Relaxed structures: LaCuO2

In LaCuO2, one La atom in 13 was replaced by Mo, Gd or Er. All runs used one cell of 52 atoms, in which the atoms and the lattice relaxed.

Mo substituting for La in LaCuO2 (R-3m), 1 in 13, spin-polarized, relaxed in PBEsol:
{"group": "R-3", "cell": {"a": 13.608, "c": 16.744}, "sites": [["Cu", "3b", 0, 0, 0.5], ["Cu", "18f", 0.0253, 0.5907, 0.1661], ["Cu", "18f", 0.0457, 0.1628, 0.8348], ["La", "18f", 0.0319, 0.5899, 0.6634], ["La", "18f", 0.0525, 0.1802, 0.3327], ["Mo", "3a", 0, 0, 0], ["O", "6c", 0, 0, 0.3934], ["O", "18f", 0.0244, 0.588, 0.2731], ["O", "18f", 0.0267, 0.5953, 0.0594], ["O", "18f", 0.0423, 0.1571, 0.9417], ["O", "18f", 0.0534, 0.1814, 0.7285]]}

Gd substituting for La in LaCuO2 (R-3m), 1 in 13, spin-polarized, relaxed in PBEsol:
{"group": "R-3", "cell": {"a": 13.721, "c": 16.766}, "sites": [["Cu", "3b", 0, 0, 0.5], ["Cu", "18f", 0.0252, 0.4352, 0.1666], ["Cu", "18f", 0.0499, 0.8749, 0.8336], ["Gd", "3a", 0, 0, 0], ["La", "18f", 0.0281, 0.4382, 0.6661], ["La", "18f", 0.0517, 0.872, 0.3333], ["O", "6c", 0, 0, 0.3934], ["O", "18f", 0.0249, 0.4356, 0.2733], ["O", "18f", 0.0258, 0.4344, 0.0599], ["O", "18f", 0.0485, 0.8768, 0.9402], ["O", "18f", 0.0521, 0.8717, 0.7269]]}

Er substituting for La in LaCuO2 (R-3m), 1 in 13, spin-polarized, relaxed in PBEsol:
{"group": "R-3", "cell": {"a": 13.698, "c": 16.761}, "sites": [["Cu", "3b", 0, 0, 0.5], ["Cu", "18f", 0.0254, 0.5901, 0.1665], ["Cu", "18f", 0.0489, 0.1721, 0.834], ["Er", "3a", 0, 0, 0], ["La", "18f", 0.0291, 0.59, 0.6655], ["La", "18f", 0.0519, 0.1799, 0.3331], ["O", "6c", 0, 0, 0.3934], ["O", "18f", 0.0249, 0.589, 0.2732], ["O", "18f", 0.026, 0.5921, 0.0598], ["O", "18f", 0.0473, 0.169, 0.9407], ["O", "18f", 0.0524, 0.1806, 0.7274]]}
